Computed properties of PdCu4Ag (F-43m)

PdCu4Ag was built from PdCu4In (F-43m) by replacing In by Ag.

Method
Structure relaxed by r2SCAN in the program VASP. Relaxed separately: the machine-learned potential MACE-MPA-0.

Computing times, on virtual CPUs of a shared Intel Xeon server
Method | k-points | One run
r2SCAN (VASP) | 10×10×10 | not given
r2SCAN (GPAW) | 10×10×10 | 3 min on 4 CPUs
rMS-RPBEl (VASP) | 10×10×10 | not given
MACE-MPA-0 | n/a | under 1 s on 1 CPU
One run is the wall time to compute the 6-atom cell from scratch, at fixed geometry with those k-points, plus any analysis of its bands, orbitals and charges, which differs between methods.

The density of states is a broadened average over interpolated bands, and can be 20% or more from the value at the Fermi level itself.

Properties
Method | Formation energy (eV/atom) | Volume per atom (Å³) | Bulk modulus (GPa) | Density of states at E_F (states/eV per atom)
r2SCAN | 0.002 | 13.11 | n/a | 0.38
MACE-MPA-0 | −0.012 | 13.53 | 118 | n/a

It has no band gap in r2SCAN.

Stability
At 0 K, MACE-MPA-0 finds no imaginary vibration in a supercell of 48 atoms.

Structure
data_PdCu4Ag
_symmetry_space_group_name_H-M 'F-43m'
_symmetry_Int_Tables_number 216
_cell_length_a 6.802
_cell_length_b 6.802
_cell_length_c 6.802
_cell_angle_alpha 90
_cell_angle_beta 90
_cell_angle_gamma 90
loop_
_atom_site_label
_atom_site_fract_x
_atom_site_fract_y
_atom_site_fract_z
Cu1 0.1251 0.1251 0.6251
Pd1 0 0 0
Ag1 0.25 0.25 0.25